Relaxed structures: MgZnO2

Films of MgZnO2 with (10-10) faces were cut to different thicknesses. Each has the bulk's composition, and bare surfaces. Indices refer to the conventional cell of the ordered crystal (R-3m). On the cubic axes of the simpler crystal in which Mg and Zn aren't told apart, (10-10) is of the type {211}. The in-plane lattice was held at the bulk's, and all atoms relaxed.

The (10-10) surface of MgZnO2 (R-3m), 5.3 Å film, relaxed in PBE (VASP):
24
Lattice="3.0416 0 0 0 14.8123 0 0 0 17.3901" pbc="T T F"
O 0 9.765 5.808
Zn 1.521 8.517 6.093
O 1.521 12.904 6.53
Mg 1.521 11.014 6.554
Zn 1.521 2.782 6.796
O 0 1.594 7.104
Zn 0 13.739 7.293
O 1.521 4.496 7.54
O 1.521 7.271 7.49
Mg 0 5.801 7.76
O 1.521 10.132 8.323
Mg 1.521 1.026 8.738
Mg 0 8.849 8.653
O 0 14.555 9.067
Mg 1.521 4.074 9.63
O 0 2.604 9.9
O 0 5.379 9.85
Zn 1.521 10.948 10.097
O 1.521 8.281 10.286
Zn 0 7.092 10.594
Mg 0 13.673 10.836
O 0 11.783 10.86
Zn 0 1.358 11.297
O 1.521 0.11 11.582
